AsSeBr (R3m)

This crystal was derived from SbSeBr (R3m) by replacing Sb by As.

How was it computed?
VASP relaxed the cell in rev-vdW-DF2, with PBE PAW potentials (As, Se, Br), a 450 eV cutoff, Gaussian smearing of 0.02 eV. A copy was also relaxed with the hybrid HSE06+D3(BJ) (VASP).

Computing times, on virtual CPUs of a shared Intel Xeon server
Method | k-points | One run
rev-vdW-DF2 (VASP) | 9×9×9 | 43 s on 1 CPU
r2SCAN+D3(BJ) (VASP) | 9×9×9 | 56 s on 1 CPU
DD-r2SCANH (VASP) | 5×5×5 | 2.5 min on 2 CPUs
HSE06+D3(BJ) (VASP) | 4×4×4 | 2.6 min on 1 CPU
One run is the wall time to compute the 3-atom cell from scratch, at fixed geometry with those k-points, plus any analysis of its bands, orbitals and charges, which differs between methods. One run of DD-r2SCANH (VASP) leaves out the run for its permittivity. Semilocal runs correct the energies, forces and stresses of HSE06+D3(BJ) (VASP) for a coarse k-mesh, and a single run's time leaves them out.

The formation energy's elemental references include the Br2 molecule. For the thermal conductivity, force constants were fitted to randomly displaced supercells, with k-meshes of their own, for the phonons' Boltzmann equation with three-phonon, four-phonon and isotope scattering. The crystal is perfect, ordered and at its 0 K volume, and conduction and scattering by electrons are left out. With PBEsol, half of about 90 measured crystals came within a fifth and nine in ten within a factor of 1.7, not counting the softest and most anharmonic, for which no value is given. In four layered crystals, rev-vdW-DF2 came within 35% along the layers and up to twice too high across them. A learned potential lacks long-range dipole forces, and is typically 10 to 25% from DFT. HSE06+D3(BJ) (VASP): In tests on layered crystals, this functional made a layer's own lattice about 1% too small, and put the layers about 3% too close. The HSE06+D3(BJ) k-mesh is coarse, which can put its gap about 0.05 eV off.

Where are the atoms?
Trigonal, R3m (No. 160, hexagonal axes), with a = 3.781 Å, c = 19.015 Å
Se 3a (0, 0, 0.2560)
Br 3a (0, 0, 0.7621)
As 3a (0, 0, 0.9991)

What is known of its stability?
At 0 K, rev-vdW-DF2 finds no imaginary vibration at the zone centre.

What does the calculation predict?
Band gap (eV): rev-vdW-DF2 gives 1.00, HSE06+D3(BJ) gives 1.54
Formation energy (eV/atom): rev-vdW-DF2 gives −0.407, HSE06+D3(BJ) gives −0.346
Volume per atom (Å³): rev-vdW-DF2 gives 26.16, HSE06+D3(BJ) gives 24.69
Mean lattice thermal conductivity at 300 K (W/(m K)): rev-vdW-DF2 gives 3.39

In rev-vdW-DF2 the gap is indirect; the valence edge is mainly Se p and Br p; the conduction edge is mainly As p.